Relaxed structures: Mg3Zn5O8

In Mg3Zn5O8, a fraction x of the Mg atoms was replaced by Cd. Every composition used one cell of 16 atoms with 3 of these sites, and the atoms and the lattice relaxed.

Mg3Zn5O8 (Pm), relaxed in AM05 (SIESTA):
{"group": "Pm", "cell": {"a": 5.604, "b": 3.247, "c": 10.703, "beta": 100.19}, "sites": [["Mg", "1a", 0.5004, 0, 0.5028], ["Mg", "1a", 0.7513, 0, 0.2471], ["Mg", "1b", 0.0019, 0.5, 0.5028], ["O", "1a", 0.1874, 0, 0.5629], ["O", "1a", 0.4396, 0, 0.313], ["O", "1a", 0.6859, 0, 0.0591], ["O", "1a", 0.9373, 0, 0.8126], ["O", "1b", 0.187, 0.5, 0.0624], ["O", "1b", 0.4363, 0.5, 0.8116], ["O", "1b", 0.6876, 0.5, 0.5626], ["O", "1b", 0.9365, 0.5, 0.313], ["Zn", "1a", 0.0005, 0, 0], ["Zn", "1a", 0.2495, 0, 0.7501], ["Zn", "1b", 0.25, 0.5, 0.2513], ["Zn", "1b", 0.4987, 0.5, 0.9987], ["Zn", "1b", 0.75, 0.5, 0.7503]]}

Mg2CdZn5O8 (Pm), relaxed in r2SCAN (VASP):
{"group": "Pm", "cell": {"a": 5.667, "b": 3.259, "c": 10.879, "beta": 100.03}, "sites": [["Cd", "1a", 0.7474, 0, 0.245], ["Mg", "1a", 0.4972, 0, 0.5055], ["Mg", "1b", 0.0056, 0.5, 0.5104], ["O", "1a", 0.1888, 0, 0.5664], ["O", "1a", 0.419, 0, 0.3214], ["O", "1a", 0.6812, 0, 0.042], ["O", "1a", 0.9382, 0, 0.8108], ["O", "1b", 0.1895, 0.5, 0.0635], ["O", "1b", 0.4351, 0.5, 0.8074], ["O", "1b", 0.6864, 0.5, 0.5624], ["O", "1b", 0.9673, 0.5, 0.3297], ["Zn", "1a", 0.0043, 0, 0.9959], ["Zn", "1a", 0.249, 0, 0.749], ["Zn", "1b", 0.2511, 0.5, 0.2516], ["Zn", "1b", 0.4913, 0.5, 0.9909], ["Zn", "1b", 0.7487, 0.5, 0.7482]]}

Mg2CdZn5O8 (Pm), relaxed in PBEsol (VASP):
{"group": "Pm", "cell": {"a": 5.667, "b": 3.262, "c": 10.859, "beta": 100.07}, "sites": [["Cd", "1a", 0.7477, 0, 0.2453], ["Mg", "1a", 0.4968, 0, 0.5057], ["Mg", "1b", 0.0049, 0.5, 0.5108], ["O", "1a", 0.1883, 0, 0.5668], ["O", "1a", 0.4187, 0, 0.3204], ["O", "1a", 0.6817, 0, 0.0424], ["O", "1a", 0.9379, 0, 0.8105], ["O", "1b", 0.189, 0.5, 0.0626], ["O", "1b", 0.4353, 0.5, 0.8078], ["O", "1b", 0.6858, 0.5, 0.5628], ["O", "1b", 0.9675, 0.5, 0.3288], ["Zn", "1a", 0.0046, 0, 0.9957], ["Zn", "1a", 0.2496, 0, 0.7495], ["Zn", "1b", 0.2513, 0.5, 0.2506], ["Zn", "1b", 0.492, 0.5, 0.9916], ["Zn", "1b", 0.7489, 0.5, 0.7486]]}

Mg2CdZn5O8 (Pm), relaxed in AM05 (SIESTA):
{"group": "Pm", "cell": {"a": 5.677, "b": 3.27, "c": 10.858, "beta": 100.2}, "sites": [["Cd", "1a", 0.7464, 0, 0.2443], ["Mg", "1a", 0.4973, 0, 0.5058], ["Mg", "1b", 0.0048, 0.5, 0.5107], ["O", "1a", 0.189, 0, 0.568], ["O", "1a", 0.418, 0, 0.3185], ["O", "1a", 0.6807, 0, 0.0415], ["O", "1a", 0.9394, 0, 0.8113], ["O", "1b", 0.1882, 0.5, 0.0617], ["O", "1b", 0.4361, 0.5, 0.8083], ["O", "1b", 0.6866, 0.5, 0.5644], ["O", "1b", 0.9661, 0.5, 0.3264], ["Zn", "1a", 0.0036, 0, 0.9962], ["Zn", "1a", 0.251, 0, 0.7509], ["Zn", "1b", 0.2511, 0.5, 0.2492], ["Zn", "1b", 0.4914, 0.5, 0.9922], ["Zn", "1b", 0.7503, 0.5, 0.7504]]}

MgCd2Zn5O8 (Pm), relaxed in PBEsol (VASP):
{"group": "Pm", "cell": {"a": 5.739, "b": 3.296, "c": 11.013, "beta": 99.62}, "sites": [["Cd", "1a", 0.4942, 0, 0.4989], ["Cd", "1a", 0.7608, 0, 0.2441], ["Mg", "1b", 0.0098, 0.5, 0.5123], ["O", "1a", 0.1702, 0, 0.5746], ["O", "1a", 0.4135, 0, 0.2973], ["O", "1a", 0.6778, 0, 0.0432], ["O", "1a", 0.9377, 0, 0.8148], ["O", "1b", 0.181, 0.5, 0.0571], ["O", "1b", 0.4341, 0.5, 0.8101], ["O", "1b", 0.7147, 0.5, 0.5769], ["O", "1b", 0.9738, 0.5, 0.3306], ["Zn", "1a", 0.248, 0, 0.7545], ["Zn", "1a", 0.999, 0, 0.9954], ["Zn", "1b", 0.2434, 0.5, 0.2407], ["Zn", "1b", 0.4897, 0.5, 0.9924], ["Zn", "1b", 0.7524, 0.5, 0.757]]}

MgCd2Zn5O8 (Pm), relaxed in AM05 (SIESTA):
{"group": "Pm", "cell": {"a": 5.722, "b": 3.3, "c": 11.01, "beta": 99.78}, "sites": [["Cd", "1a", 0.4921, 0, 0.4968], ["Cd", "1a", 0.7647, 0, 0.2435], ["Mg", "1b", 0.009, 0.5, 0.5131], ["O", "1a", 0.1724, 0, 0.5762], ["O", "1a", 0.4161, 0, 0.2955], ["O", "1a", 0.6775, 0, 0.0432], ["O", "1a", 0.9362, 0, 0.815], ["O", "1b", 0.1795, 0.5, 0.0564], ["O", "1b", 0.4333, 0.5, 0.8117], ["O", "1b", 0.7097, 0.5, 0.5768], ["O", "1b", 0.9766, 0.5, 0.3296], ["Zn", "1a", 0.2485, 0, 0.7564], ["Zn", "1a", 0.9986, 0, 0.9955], ["Zn", "1b", 0.2462, 0.5, 0.2394], ["Zn", "1b", 0.4894, 0.5, 0.9935], ["Zn", "1b", 0.7502, 0.5, 0.7574]]}

Cd3Zn5O8 (Pm), relaxed in r2SCAN (VASP):
{"group": "Pm", "cell": {"a": 5.798, "b": 3.333, "c": 11.315, "beta": 99.96}, "sites": [["Cd", "1a", 0.4912, 0, 0.4963], ["Cd", "1a", 0.747, 0, 0.2353], ["Cd", "1b", 0.9999, 0.5, 0.5055], ["O", "1a", 0.198, 0, 0.5907], ["O", "1a", 0.4111, 0, 0.2982], ["O", "1a", 0.6816, 0, 0.0398], ["O", "1a", 0.9402, 0, 0.8176], ["O", "1b", 0.1869, 0.5, 0.0563], ["O", "1b", 0.4385, 0.5, 0.8168], ["O", "1b", 0.6889, 0.5, 0.5861], ["O", "1b", 0.9658, 0.5, 0.31], ["Zn", "1a", 0.0024, 0, 0.9942], ["Zn", "1a", 0.2553, 0, 0.764], ["Zn", "1b", 0.2464, 0.5, 0.2354], ["Zn", "1b", 0.4946, 0.5, 0.9925], ["Zn", "1b", 0.7522, 0.5, 0.7614]]}

Cd3Zn5O8 (Pm), relaxed in PBEsol (VASP):
{"group": "Pm", "cell": {"a": 5.788, "b": 3.325, "c": 11.286, "beta": 99.89}, "sites": [["Cd", "1a", 0.4931, 0, 0.4967], ["Cd", "1a", 0.7453, 0, 0.2351], ["Cd", "1b", 0.9997, 0.5, 0.5043], ["O", "1a", 0.1976, 0, 0.5896], ["O", "1a", 0.4109, 0, 0.2992], ["O", "1a", 0.6813, 0, 0.0395], ["O", "1a", 0.9408, 0, 0.818], ["O", "1b", 0.1873, 0.5, 0.0566], ["O", "1b", 0.4381, 0.5, 0.8162], ["O", "1b", 0.6904, 0.5, 0.5866], ["O", "1b", 0.964, 0.5, 0.3093], ["Zn", "1a", 0.0033, 0, 0.9952], ["Zn", "1a", 0.2548, 0, 0.7633], ["Zn", "1b", 0.2466, 0.5, 0.2359], ["Zn", "1b", 0.494, 0.5, 0.9924], ["Zn", "1b", 0.753, 0.5, 0.7622]]}

Cd3Zn5O8 (Pm), relaxed in AM05 (SIESTA):
{"group": "Pm", "cell": {"a": 5.769, "b": 3.313, "c": 11.269, "beta": 100.05}, "sites": [["Cd", "1a", 0.4889, 0, 0.4959], ["Cd", "1a", 0.748, 0, 0.2349], ["Cd", "1b", 0.9955, 0.5, 0.5044], ["O", "1a", 0.195, 0, 0.5894], ["O", "1a", 0.4142, 0, 0.2987], ["O", "1a", 0.6837, 0, 0.0398], ["O", "1a", 0.9401, 0, 0.8183], ["O", "1b", 0.1893, 0.5, 0.0566], ["O", "1b", 0.437, 0.5, 0.8168], ["O", "1b", 0.6864, 0.5, 0.5861], ["O", "1b", 0.9668, 0.5, 0.3097], ["Zn", "1a", 0.0053, 0, 0.9952], ["Zn", "1a", 0.2535, 0, 0.7634], ["Zn", "1b", 0.249, 0.5, 0.2355], ["Zn", "1b", 0.4961, 0.5, 0.9928], ["Zn", "1b", 0.7512, 0.5, 0.7623]]}
